Cr2TaMoC4 (Pmm2)

Cr2TaMoC4 was derived from Cr2TaMoC4 (Pmm2; itself made from WMoC2 by substitution) by rearranging the Cr and Ta atoms into a pattern of space group Pmm2.

Structure relaxed by r2SCAN in the program VASP. Also run on that structure: the hybrid HSE06 (VASP). Relaxed separately: PBEsol (Quantum ESPRESSO) and the machine-learned potential MACE-MPA-0.

Computing times, on virtual CPUs of a shared Intel Xeon server
Method | k-points | One run
r2SCAN (VASP) | 12×6×7 | not given
r2SCAN (GPAW) | 12×6×7 | 1.8 min on 8 CPUs
PBEsol (Quantum ESPRESSO) | 12×6×7 | not given
MS2 (VASP) | 12×6×7 | not given
HSE06 (VASP) | 10×6×6 | not given
MACE-MPA-0 | n/a | under 1 s on 1 CPU
One run is the wall time to compute the 8-atom cell from scratch, at fixed geometry with those k-points, plus any analysis of its bands, orbitals and charges, which differs between methods. HSE06 (VASP) takes its exact exchange from every second k-point along each axis.

The properties listed below are for a state with no moment on Cr. The formation energy's elemental references include diamond-cubic C. HSE06 tends to make a metal's bands too wide and its moments too large, so a GGA is often nearer to measurement. The density of states is a broadened average over interpolated bands, and can be 20% or more from the value at the Fermi level itself. The k-mesh alone can make changes of about 3% in the density of states, so its trend here is hardly resolved.

The crystal is orthorhombic (Pmm2). Its primitive cell in POSCAR format:
Cr2TaMoC4
1.0
0 0 2.8613
5.447 0 0
0 4.9604 0
C Ta Cr Mo
4 1 2 1
Direct
0 0.732 0.9967
0.5 0.7244 0.5031
0 0.268 0.9967
0.5 0.2756 0.5031
0 0 0.3331
0 0.5 0.3348
0.5 0.5 0.8306
0.5 0 0.8352

Formation energy (eV/atom): r2SCAN gives −0.006, PBEsol gives −0.109, MACE-MPA-0 gives −0.020
Volume per atom (Å³): r2SCAN gives 9.66, PBEsol gives 9.45, MACE-MPA-0 gives 9.71
Bulk modulus (GPa): MACE-MPA-0 gives 320
Density of states at E_F (states/eV per atom): r2SCAN gives 0.48, HSE06 gives 0.30, PBEsol gives 0.47

It has no band gap in r2SCAN. It has none in HSE06 either.

At 0 K, MACE-MPA-0 finds no imaginary vibration in a supercell of 64 atoms.